Relaxed structures: WMo3N4

One point defect at a time was put into WMo3N4: N vacancy (next to 3 Mo and 3 W); Mo vacancy (site 2 of 2); B interstitial. The perfect cell has 32 atoms. Its lattice was held, and the atoms relaxed.

A neutral Mo vacancy (site 2 of 2) in WMo3N4 (P-6m2), 32-atom cell, relaxed in PBEsol (Quantum ESPRESSO):
{"group": "P3m1", "cell": {"a": 5.668, "c": 11.332}, "sites": [["Mo", "1a", 0, 0, 0.4913], ["Mo", "1a", 0, 0, 0.747], ["Mo", "3d", 0.0001, 0.5001, 0.748], ["Mo", "3d", 0.501, 0.002, 0.2524], ["Mo", "3d", 0.5027, 0.0053, 0.4982], ["N", "1b", "1/3", "2/3", 0.3756], ["N", "1b", "1/3", "2/3", 0.6194], ["N", "1c", "2/3", "1/3", 0.121], ["N", "1c", "2/3", "1/3", 0.8822], ["N", "3d", 0.1662, 0.3325, 0.8825], ["N", "3d", 0.1682, 0.3363, 0.1203], ["N", "3d", 0.3326, 0.1663, 0.6201], ["N", "3d", 0.3355, 0.1678, 0.378], ["W", "1a", 0, 0, 0.0075], ["W", "3d", 0.0038, 0.5019, 0.0018]]}

A neutral B interstitial in WMo3N4 (P-6m2), 32-atom cell, relaxed in PBEsol (Quantum ESPRESSO):
{"group": "P3m1", "cell": {"a": 5.668, "c": 11.332}, "sites": [["B", "1c", "2/3", "1/3", 0.634], ["Mo", "1a", 0, 0, 0.2561], ["Mo", "1a", 0, 0, 0.5035], ["Mo", "1a", 0, 0, 0.7537], ["Mo", "3d", 0.018, 0.509, 0.7607], ["Mo", "3d", 0.0194, 0.5097, 0.4952], ["Mo", "3d", 0.5042, 0.0084, 0.2534], ["N", "1b", "1/3", "2/3", 0.3674], ["N", "1b", "1/3", "2/3", 0.6237], ["N", "1c", "2/3", "1/3", 0.1226], ["N", "1c", "2/3", "1/3", 0.8864], ["N", "3d", 0.1648, 0.3296, 0.8865], ["N", "3d", 0.1672, 0.3344, 0.1244], ["N", "3d", 0.3294, 0.1647, 0.3791], ["N", "3d", 0.3444, 0.1722, 0.6262], ["W", "1a", 0, 0, 0.0069], ["W", "3d", 0.0007, 0.5004, 0.0056]]}
